Relaxed structures: Hf4CN3

A uniaxial stress strained Hf4CN3 along [001]. Positive strain is tensile. Indices refer to the conventional cell of the ordered crystal (Pmmm). On the cubic axes of the simpler crystal in which C and N aren't told apart, [001] is of the type <110>. The atoms and the rest of the lattice relaxed, so that the only stress is the imposed one.

Hf4CN3 (Pmmm), relaxed in PBE (VASP):
{"group": "Pmmm", "cell": {"a": 3.234, "b": 4.55, "c": 6.463}, "sites": [["C", "1b", 0.5, 0, 0], ["Hf", "1f", 0.5, 0.5, 0], ["Hf", "1h", 0.5, 0.5, 0.5], ["Hf", "2q", 0, 0, 0.2454], ["N", "1d", 0.5, 0, 0.5], ["N", "2r", 0, 0.5, 0.2541]]}

Hf4CN3 (Pmmm), -2.4% uniaxial strain along [001], relaxed in PBE (VASP):
{"group": "Pmmm", "cell": {"a": 3.264, "b": 4.561, "c": 6.308}, "sites": [["C", "1b", 0.5, 0, 0], ["Hf", "1f", 0.5, 0.5, 0], ["Hf", "1h", 0.5, 0.5, 0.5], ["Hf", "2q", 0, 0, 0.2462], ["N", "1d", 0.5, 0, 0.5], ["N", "2r", 0, 0.5, 0.2537]]}

Hf4CN3 (Pmmm), -1.2% uniaxial strain along [001], relaxed in PBE (VASP):
{"group": "Pmmm", "cell": {"a": 3.249, "b": 4.556, "c": 6.385}, "sites": [["C", "1b", 0.5, 0, 0], ["Hf", "1f", 0.5, 0.5, 0], ["Hf", "1h", 0.5, 0.5, 0.5], ["Hf", "2q", 0, 0, 0.2458], ["N", "1d", 0.5, 0, 0.5], ["N", "2r", 0, 0.5, 0.2539]]}

Hf4CN3 (Pmmm), +1.2% uniaxial strain along [001], relaxed in PBE (VASP):
{"group": "Pmmm", "cell": {"a": 3.219, "b": 4.544, "c": 6.541}, "sites": [["C", "1b", 0.5, 0, 0], ["Hf", "1f", 0.5, 0.5, 0], ["Hf", "1h", 0.5, 0.5, 0.5], ["Hf", "2q", 0, 0, 0.2449], ["N", "1d", 0.5, 0, 0.5], ["N", "2r", 0, 0.5, 0.2542]]}

Hf4CN3 (Pmmm), +2.4% uniaxial strain along [001], relaxed in PBE (VASP):
{"group": "Pmmm", "cell": {"a": 3.206, "b": 4.538, "c": 6.618}, "sites": [["C", "1b", 0.5, 0, 0], ["Hf", "1f", 0.5, 0.5, 0], ["Hf", "1h", 0.5, 0.5, 0.5], ["Hf", "2q", 0, 0, 0.2445], ["N", "1d", 0.5, 0, 0.5], ["N", "2r", 0, 0.5, 0.2544]]}

Hf4CN3 (Pmmm), +2.4% uniaxial strain along [001], other dimensions held, relaxed in PBE (VASP):
{"group": "Pmmm", "cell": {"a": 3.234, "b": 4.55, "c": 6.618}, "sites": [["C", "1b", 0.5, 0, 0], ["Hf", "1f", 0.5, 0.5, 0], ["Hf", "1h", 0.5, 0.5, 0.5], ["Hf", "2q", 0, 0, 0.2441], ["N", "1d", 0.5, 0, 0.5], ["N", "2r", 0, 0.5, 0.2546]]}
